Relaxed structures: Li

In pure Li, every Li atom was replaced by Rh, Pd or Ag. Each began in the structure of Li, and the atoms and the lattice relaxed within its symmetry.

Li (Fm-3m), relaxed in PBE (Quantum ESPRESSO):
{"group": "Fm-3m", "cell": {"a": 4.325}, "sites": [["Li", "4a", 0, 0, 0]]}

Li (Fm-3m), relaxed in revPBE (GPAW):
{"group": "Fm-3m", "cell": {"a": 4.383}, "sites": [["Li", "4a", 0, 0, 0]]}

Li (Fm-3m), relaxed in r2SCAN+rVV10 (VASP):
{"group": "Fm-3m", "cell": {"a": 4.375}, "sites": [["Li", "4a", 0, 0, 0]]}

Rh (Fm-3m), relaxed in PBE (Quantum ESPRESSO):
{"group": "Fm-3m", "cell": {"a": 3.832}, "sites": [["Rh", "4a", 0, 0, 0]]}

Pd (Fm-3m), relaxed in r2SCAN+rVV10 (VASP):
{"group": "Fm-3m", "cell": {"a": 3.899}, "sites": [["Pd", "4a", 0, 0, 0]]}

Ag (Fm-3m), relaxed in PBE (Quantum ESPRESSO):
{"group": "Fm-3m", "cell": {"a": 4.149}, "sites": [["Ag", "4a", 0, 0, 0]]}

Ag (Fm-3m), relaxed in revPBE (GPAW):
{"group": "Fm-3m", "cell": {"a": 4.189}, "sites": [["Ag", "4a", 0, 0, 0]]}
